KBaTa2O6 (Fm-3m)

The starting structure is a calculated one, made by putting other elements into a structure from the Materials Project or the Crystallography Open Database and relaxing it with the learned potential PET-OMat.

Method
r2SCAN: meta-GGA DFT (our DFT code), gave the structure
HSE06: hybrid DFT (our DFT code), relaxed for itself
PBEsol: plane-wave DFT (our DFT code), relaxed for itself
PET-OMat-S: machine-learned potential, relaxed for itself

Computing times, on virtual CPUs of a shared AMD EPYC server
Method | k-points | One run
r2SCAN (our DFT code) | 7×7×7 | 28 s on 1 CPU
r2SCAN (VASP) | 7×7×7 | not given
PBEsol (our DFT code) | 7×7×7 | 22 s on 1 CPU
r2SCAN (our DFT code, second run) | 7×7×7 | 18 s on 1 CPU
HSE06 (our DFT code) | 7×7×7 | 35 s on 6 CPUs
PET-OMat-S | n/a | under 1 s on 1 CPU
One run is the wall time to compute the 10-atom cell from scratch, at fixed geometry with those k-points, plus any analysis of its bands, orbitals and charges, which differs between methods.

HSE06 tends to make a metal's bands too wide and its moments too large, so a GGA is often nearer to measurement. The density of states is a broadened average over interpolated bands, and can be 20% or more from the value at the Fermi level itself.

Structure
The crystal is cubic (Fm-3m). Its primitive cell in fractional coordinates:
a, b, c = 5.717, 5.717, 5.717 Å; α, β, γ = 60°, 60°, 60°
O 0.5 0 0
O 0.5 0 0.5
O 0 0.5 0.5
O 0 0.5 0
O 0.5 0.5 0
O 0 0 0.5
K 0 0 0
Ba 0.5 0.5 0.5
Ta 0.25 0.25 0.25
Ta 0.75 0.75 0.75

Properties
Property | Method and value
Formation energy (eV/atom) | r2SCAN gives −3.069, HSE06 gives −2.865, PBEsol gives −2.900
Volume per atom (Å³) | r2SCAN gives 13.21, HSE06 gives 13.14, PBEsol gives 13.08, PET-OMat-S gives 13.59
Bulk modulus (GPa) | HSE06 gives 206, PBEsol gives 201, PET-OMat-S gives 183
Density of states at E_F (states/eV per atom) | r2SCAN gives 0.17, HSE06 gives 0.15, PBEsol gives 0.16
Shear modulus (GPa) | HSE06 gives 119, PBEsol gives 115, PET-OMat-S gives 102
Debye temperature from elasticity (K) | HSE06 gives 539, PBEsol gives 531, PET-OMat-S gives 504
Highest phonon at Γ (cm⁻¹) | HSE06 gives 822, PBEsol gives 817, PET-OMat-S gives 794

It has no band gap in r2SCAN, and the states at the Fermi level are mainly Ta d. It has none in HSE06 either.

Stability
At 0 K, PBEsol finds no imaginary vibration at the zone centre.